Relaxed structures: PdIn2

In PdIn2, a fraction x of the Pd atoms was replaced by Ni. Every composition used one cell of 12 atoms with 4 of these sites, and the atoms and the lattice relaxed.

PdIn2 (Fm-3m), relaxed in SCAN+rVV10 (VASP):
{"group": "Fm-3m", "cell": {"a": 6.34}, "sites": [["In", "8c", 0.25, 0.25, 0.25], ["Pd", "4a", 0, 0, 0]]}

PdIn2 (Fm-3m), relaxed in MS2 (VASP):
{"group": "Fm-3m", "cell": {"a": 6.357}, "sites": [["In", "8c", 0.25, 0.25, 0.25], ["Pd", "4a", 0, 0, 0]]}

NiPd3In8 (Pm-3m), relaxed in PBEsol (our DFT code):
{"group": "Pm-3m", "cell": {"a": 6.301}, "sites": [["In", "8g", 0.2449, 0.2449, 0.2449], ["Ni", "1a", 0, 0, 0], ["Pd", "3c", 0, 0.5, 0.5]]}

NiPd3In8 (Pm-3m), relaxed in LDA (VASP):
{"group": "Pm-3m", "cell": {"a": 6.239}, "sites": [["In", "8g", 0.2447, 0.2447, 0.2447], ["Ni", "1a", 0, 0, 0], ["Pd", "3c", 0, 0.5, 0.5]]}

NiPd3In8 (Pm-3m), relaxed in SCAN+rVV10 (VASP):
{"group": "Pm-3m", "cell": {"a": 6.289}, "sites": [["In", "8g", 0.2448, 0.2448, 0.2448], ["Ni", "1a", 0, 0, 0], ["Pd", "3c", 0, 0.5, 0.5]]}

NiPd3In8 (Pm-3m), relaxed in HSE06 (our DFT code):
{"group": "Pm-3m", "cell": {"a": 6.347}, "sites": [["In", "8g", 0.2449, 0.2449, 0.2449], ["Ni", "1a", 0, 0, 0], ["Pd", "3c", 0, 0.5, 0.5]]}

NiPdIn4 (P4/mmm), relaxed in SCAN+rVV10 (VASP):
{"group": "P4/mmm", "cell": {"a": 4.386, "c": 6.301}, "sites": [["In", "4i", 0, 0.5, 0.2394], ["Ni", "1a", 0, 0, 0], ["Pd", "1d", 0.5, 0.5, 0.5]]}

NiPdIn4 (P4/mmm), relaxed in MS2 (VASP):
{"group": "P4/mmm", "cell": {"a": 4.389, "c": 6.313}, "sites": [["In", "4i", 0, 0.5, 0.2397], ["Ni", "1a", 0, 0, 0], ["Pd", "1d", 0.5, 0.5, 0.5]]}

Ni3PdIn8 (Pm-3m), relaxed in PBEsol (our DFT code):
{"group": "Pm-3m", "cell": {"a": 6.189}, "sites": [["In", "8g", 0.2454, 0.2454, 0.2454], ["Ni", "3d", 0, 0, 0.5], ["Pd", "1b", 0.5, 0.5, 0.5]]}

Ni3PdIn8 (Pm-3m), relaxed in LDA (VASP):
{"group": "Pm-3m", "cell": {"a": 6.123}, "sites": [["In", "8g", 0.2452, 0.2452, 0.2452], ["Ni", "3d", 0, 0, 0.5], ["Pd", "1b", 0.5, 0.5, 0.5]]}

Ni3PdIn8 (Pm-3m), relaxed in SCAN+rVV10 (VASP):
{"group": "Pm-3m", "cell": {"a": 6.173}, "sites": [["In", "8g", 0.2454, 0.2454, 0.2454], ["Ni", "3d", 0, 0, 0.5], ["Pd", "1b", 0.5, 0.5, 0.5]]}

Ni3PdIn8 (Pm-3m), relaxed in HSE06 (our DFT code):
{"group": "Pm-3m", "cell": {"a": 6.23}, "sites": [["In", "8g", 0.2455, 0.2455, 0.2455], ["Ni", "3d", 0, 0, 0.5], ["Pd", "1b", 0.5, 0.5, 0.5]]}

NiIn2 (Fm-3m), relaxed in SCAN+rVV10 (VASP):
{"group": "Fm-3m", "cell": {"a": 6.116}, "sites": [["In", "8c", 0.25, 0.25, 0.25], ["Ni", "4a", 0, 0, 0]]}
